Relaxed structures: MgPt8

In MgPt8, one Pt atom in 24 (next to 1 Mg and 11 Pt) was replaced by Ni, Cu or Ag. All runs used one cell of 27 atoms, in which the atoms and the lattice relaxed.

Ni substituting for Pt (next to 1 Mg and 11 Pt) in MgPt8 (I4/mmm), 1 in 24, relaxed in r2SCAN:
{"group": "Imm2", "cell": {"a": 8.333, "b": 11.761, "c": 8.308}, "sites": [["Mg", "2a", 0, 0, 0.9991], ["Mg", "4d", 0, 0.3326, 0.0005], ["Ni", "2a", 0, 0, 0.3345], ["Pt", "2a", 0, 0, 0.6635], ["Pt", "4c", 0.1647, 0.5, 0.1641], ["Pt", "4c", 0.1672, 0.5, 0.8359], ["Pt", "4c", 0.1699, 0.5, 0.5001], ["Pt", "4d", 0, 0.3325, 0.3297], ["Pt", "4d", 0, 0.3336, 0.6702], ["Pt", "8e", 0.162, 0.1631, 0.1669], ["Pt", "8e", 0.1645, 0.1671, 0.8354], ["Pt", "8e", 0.1681, 0.1654, 0.4982]]}

Ni substituting for Pt (next to 1 Mg and 11 Pt) in MgPt8 (I4/mmm), 1 in 24, relaxed in PBEsol:
{"group": "Imm2", "cell": {"a": 8.285, "b": 11.715, "c": 8.263}, "sites": [["Mg", "2a", 0, 0, 0.9999], ["Mg", "4d", 0, 0.3327, 0.9997], ["Ni", "2a", 0, 0, 0.6653], ["Pt", "2a", 0, 0, 0.3366], ["Pt", "4c", 0.1652, 0.5, 0.8356], ["Pt", "4c", 0.1678, 0.5, 0.1647], ["Pt", "4c", 0.1695, 0.5, 0.4998], ["Pt", "4d", 0, 0.3326, 0.6699], ["Pt", "4d", 0, 0.3336, 0.3303], ["Pt", "8e", 0.1628, 0.1636, 0.8327], ["Pt", "8e", 0.165, 0.1669, 0.1651], ["Pt", "8e", 0.1678, 0.1656, 0.5017]]}

Cu substituting for Pt (next to 1 Mg and 11 Pt) in MgPt8 (I4/mmm), 1 in 24, relaxed in r2SCAN:
{"group": "Imm2", "cell": {"a": 8.342, "b": 11.799, "c": 8.297}, "sites": [["Cu", "2a", 0, 0, 0.6644], ["Mg", "2a", 0, 0, 0.0014], ["Mg", "4d", 0, 0.3327, 0.9996], ["Pt", "2a", 0, 0, 0.3366], ["Pt", "4c", 0.1652, 0.5, 0.8357], ["Pt", "4c", 0.167, 0.5, 0.1644], ["Pt", "4c", 0.1701, 0.5, 0.4995], ["Pt", "4d", 0, 0.3324, 0.6704], ["Pt", "4d", 0, 0.3336, 0.33], ["Pt", "8e", 0.162, 0.1636, 0.833], ["Pt", "8e", 0.1646, 0.1672, 0.1648], ["Pt", "8e", 0.1683, 0.1657, 0.5017]]}

Cu substituting for Pt (next to 1 Mg and 11 Pt) in MgPt8 (I4/mmm), 1 in 24, relaxed in PBEsol:
{"group": "Imm2", "cell": {"a": 8.295, "b": 11.744, "c": 8.256}, "sites": [["Cu", "2a", 0, 0, 0.6646], ["Mg", "2a", 0, 0, 0.0003], ["Mg", "4d", 0, 0.3327, 0.9998], ["Pt", "2a", 0, 0, 0.3364], ["Pt", "4c", 0.1656, 0.5, 0.8355], ["Pt", "4c", 0.1673, 0.5, 0.1651], ["Pt", "4c", 0.1696, 0.5, 0.4995], ["Pt", "4d", 0, 0.3325, 0.67], ["Pt", "4d", 0, 0.3335, 0.3304], ["Pt", "8e", 0.163, 0.164, 0.8326], ["Pt", "8e", 0.165, 0.1669, 0.1654], ["Pt", "8e", 0.168, 0.1659, 0.5015]]}

Ag substituting for Pt (next to 1 Mg and 11 Pt) in MgPt8 (I4/mmm), 1 in 24, relaxed in r2SCAN:
{"group": "Imm2", "cell": {"a": 8.361, "b": 11.865, "c": 8.321}, "sites": [["Ag", "2a", 0, 0, 0.3322], ["Mg", "2a", 0, 0, 0.9979], ["Mg", "4d", 0, 0.3333, 0.9999], ["Pt", "2a", 0, 0, 0.669], ["Pt", "4c", 0.1638, 0.5, 0.8354], ["Pt", "4c", 0.1653, 0.5, 0.1643], ["Pt", "4c", 0.1705, 0.5, 0.5011], ["Pt", "4d", 0, 0.333, 0.33], ["Pt", "4d", 0, 0.3334, 0.6696], ["Pt", "8e", 0.1643, 0.1672, 0.165], ["Pt", "8e", 0.1644, 0.1667, 0.8351], ["Pt", "8e", 0.1704, 0.1673, 0.5]]}

Ag substituting for Pt (next to 1 Mg and 11 Pt) in MgPt8 (I4/mmm), 1 in 24, relaxed in PBEsol:
{"group": "Imm2", "cell": {"a": 8.315, "b": 11.8, "c": 8.279}, "sites": [["Ag", "2a", 0, 0, 0.332], ["Mg", "2a", 0, 0, 0.9989], ["Mg", "4d", 0, 0.3332, 0.9998], ["Pt", "2a", 0, 0, 0.6687], ["Pt", "4c", 0.1642, 0.5, 0.8348], ["Pt", "4c", 0.1657, 0.5, 0.1647], ["Pt", "4c", 0.1698, 0.5, 0.501], ["Pt", "4d", 0, 0.333, 0.3304], ["Pt", "4d", 0, 0.3333, 0.6693], ["Pt", "8e", 0.1649, 0.1665, 0.8347], ["Pt", "8e", 0.1651, 0.1673, 0.1654], ["Pt", "8e", 0.1699, 0.1673, 0.5]]}
